Relaxed structures: Pb2SnSTe2

Hydrostatic pressure was applied to Pb2SnSTe2. The atoms and the lattice relaxed at each pressure.

Pb2SnSTe2 (I4/mmm), unstable to distortion according to a learned potential, relaxed in HSE06 (VASP):
{"group": "I4/mmm", "cell": {"a": 4.484, "c": 18.821}, "sites": [["Pb", "4e", 0, 0, 0.1552], ["S", "2a", 0, 0, 0], ["Sn", "2b", 0, 0, 0.5], ["Te", "4e", 0, 0, 0.333]]}

Pb2SnSTe2 (I4/mmm), at 1.5 GPa, relaxed in HSE06 (VASP):
{"group": "I4/mmm", "cell": {"a": 4.437, "c": 18.626}, "sites": [["Pb", "4e", 0, 0, 0.1556], ["S", "2a", 0, 0, 0], ["Sn", "2b", 0, 0, 0.5], ["Te", "4e", 0, 0, 0.3323]]}

Pb2SnSTe2 (I4/mmm), at 1.5 GPa, relaxed in PBEsol (VASP):
{"group": "I4/mmm", "cell": {"a": 4.387, "c": 18.436}, "sites": [["Pb", "4e", 0, 0, 0.1554], ["S", "2a", 0, 0, 0], ["Sn", "2b", 0, 0, 0.5], ["Te", "4e", 0, 0, 0.3316]]}

Pb2SnSTe2 (I4/mmm), at 1.5 GPa, relaxed in r2SCAN (VASP):
{"group": "I4/mmm", "cell": {"a": 4.449, "c": 18.679}, "sites": [["Pb", "4e", 0, 0, 0.1556], ["S", "2a", 0, 0, 0], ["Sn", "2b", 0, 0, 0.5], ["Te", "4e", 0, 0, 0.3328]]}

Pb2SnSTe2 (I4/mmm), at 3 GPa, relaxed in HSE06 (VASP):
{"group": "I4/mmm", "cell": {"a": 4.396, "c": 18.46}, "sites": [["Pb", "4e", 0, 0, 0.1558], ["S", "2a", 0, 0, 0], ["Sn", "2b", 0, 0, 0.5], ["Te", "4e", 0, 0, 0.3319]]}

Pb2SnSTe2 (I4/mmm), at 3 GPa, relaxed in PBEsol (VASP):
{"group": "I4/mmm", "cell": {"a": 4.348, "c": 18.282}, "sites": [["Pb", "4e", 0, 0, 0.1554], ["S", "2a", 0, 0, 0], ["Sn", "2b", 0, 0, 0.5], ["Te", "4e", 0, 0, 0.3312]]}

Pb2SnSTe2 (I4/mmm), at 3 GPa, relaxed in r2SCAN (VASP):
{"group": "I4/mmm", "cell": {"a": 4.408, "c": 18.511}, "sites": [["Pb", "4e", 0, 0, 0.1559], ["S", "2a", 0, 0, 0], ["Sn", "2b", 0, 0, 0.5], ["Te", "4e", 0, 0, 0.3324]]}

Pb2SnSTe2 (I4/mmm), at 4.5 GPa, relaxed in HSE06 (VASP):
{"group": "I4/mmm", "cell": {"a": 4.36, "c": 18.313}, "sites": [["Pb", "4e", 0, 0, 0.156], ["S", "2a", 0, 0, 0], ["Sn", "2b", 0, 0, 0.5], ["Te", "4e", 0, 0, 0.3315]]}

Pb2SnSTe2 (I4/mmm), at 4.5 GPa, relaxed in PBEsol (VASP):
{"group": "I4/mmm", "cell": {"a": 4.314, "c": 18.145}, "sites": [["Pb", "4e", 0, 0, 0.1554], ["S", "2a", 0, 0, 0], ["Sn", "2b", 0, 0, 0.5], ["Te", "4e", 0, 0, 0.3309]]}
